Computed properties of In2Ga5Sb7 (I-4m2)

The starting structure is that of GaSb (F-43m), with 2/7 of the Ga replaced by In in one ordered arrangement.

Method
Structure relaxed by r2SCAN in our DFT code. Also run on that structure: the hybrid HSE06 (our DFT code).

Computing times, on virtual CPUs of a shared AMD EPYC server
Method | k-points | One run
r2SCAN (our DFT code) | 5×5×5 | 1.8 min on 2 CPUs
TM (VASP) | 5×5×5 | not given
HSE03+SOC (our DFT code) | 3×3×3 | 2.3 min on 12 CPUs
HSE06 (our DFT code) | 3×3×3 | 58 s on 4 CPUs
One run is the wall time to compute the 14-atom cell from scratch, at fixed geometry with those k-points, plus any analysis of its bands, orbitals and charges, which differs between methods.

Spin-orbit coupling is left out of the properties listed below, though the crystal holds Sb. For the thermal conductivity, force constants were fitted to randomly displaced supercells, with k-meshes of their own, for the phonons' Boltzmann equation with three-phonon, four-phonon and isotope scattering. The crystal is perfect, ordered and at its 0 K volume, and conduction and scattering by electrons are left out. With r2SCAN or PBEsol, half of about 90 measured crystals came within a fifth and nine in ten within a factor of 2, not counting the softest and most anharmonic, for which no value is given. Where a gap was too narrow for Born charges, long-range dipole forces are left out, which in tests changed a value by up to about 10%. A random alloy can conduct several times less than an ordered one, and tens of times less if its masses differ widely. A learned potential lacks long-range dipole forces, and is typically 10 to 25% from DFT.

Structure
The crystal is tetragonal (I-4m2). Its primitive cell in extended XYZ format, in Å:
14
Lattice="0 -4.429 0 -4.429 0 0 2.2145 -2.2145 -21.8458" pbc="T T T"
Ga 0 -4.429 -6.421
Ga -2.214 -2.214 -9.423
Ga 0 -4.429 -12.423
Ga -2.214 -2.214 -15.425
Ga 0 0 0
In 0 -4.429 -18.634
In -2.214 -2.214 -3.211
Sb 0 -2.214 -7.923
Sb -2.214 -4.429 -10.923
Sb 0 -2.215 -13.923
Sb -2.214 -4.429 -16.916
Sb 0 -2.214 -20.352
Sb 0 -2.214 -1.494
Sb -2.214 -4.429 -4.929

Properties
Method | Band gap (eV) | Formation energy (eV/atom) | Volume per atom (Å³) | Mean lattice thermal conductivity at 300 K (W/(m K))
r2SCAN | 0.16 | −0.214 | 30.61 | 13.0
HSE06 | 0.49 | n/a | n/a | n/a

The r2SCAN gap is so narrow that the bands may be crossed or inverted. The machine-learned potential PET-OMAD-S disagrees on the mean lattice thermal conductivity at 300 K, giving 9.5 W/(m K). PBEsol in our DFT code disagrees on the formation energy, giving −0.087 eV/atom.

Stability
At 0 K, r2SCAN finds no imaginary vibration at the zone centre.